Hexagonal Fe2CoNi from first principles

The starting structure is that of Co (P6_3/mmc), with 1/2 of the Co replaced by Fe and 1/4 of the Co replaced by Ni in one ordered arrangement.

VASP relaxed the cell in PBEsol, with PBE PAW potentials (Fe, Co, Ni), a 450 eV cutoff, Gaussian smearing of 0.1 eV. That geometry also served for MS2 (GPAW). A copy was also relaxed with the machine-learned potential PET-OMat-S.

Computing times, on virtual CPUs of a shared server
Method | k-points | One run
PBEsol (VASP) | 18×18×5 | not given
MS2 (GPAW) | 18×18×5 | 31 min on 8 CPUs
PET-OMat-S | n/a | under 1 s on 1 CPU
One run is the wall time to compute the 4-atom cell from scratch, at fixed geometry with those k-points, plus any analysis of its bands, orbitals and charges, which differs between methods.

The density of states is a broadened average over interpolated bands, and can be 20% or more from the value at the Fermi level itself. The Fermi velocity is from interpolated bands, which at times puts it 10 to 20% too low. Bulk Fe2CoNi was computed with parallel spins. At its relaxed geometry under PBEsol, the lower of two antiparallel starts ends within 15 meV per magnetic atom, so the true order is left open.

Hexagonal, P-6m2 (No. 187), with a = 2.453 Å, c = 8.114 Å
Fe 2g (0, 0, 0.251)
Co 1f (2/3, 1/3, 1/2)
Ni 1e (2/3, 1/3, 0)

Property | PBEsol | PET-OMat-S | MS2
Formation energy (eV/atom) | 0.066 | 0.036 | n/a
Spin moment per atom (μB) | 1.57 | n/a | 1.87
Volume per atom (Å³) | 10.57 | 10.20 | n/a
Bulk modulus (GPa) | n/a | 215 | n/a
Density of states at E_F (states/eV per atom) | 1.44 | n/a | 0.95
Mean Fermi velocity (10⁵ m/s) | 2.2 | n/a | 2.7

It has no band gap in PBEsol, and the states at the Fermi level are mainly Fe d and Co d. The force field MEAM disagrees on the volume per atom, giving 11.44 Å³. PBEsol in the program GPAW has no result, as it didn't converge within the allowed steps. PBE in the program GPAW has no result, as it didn't converge within the allowed steps.

At 0 K, PET-OMat-S finds no imaginary vibration in a supercell of 64 atoms. In PBEsol it is unstable against its elements.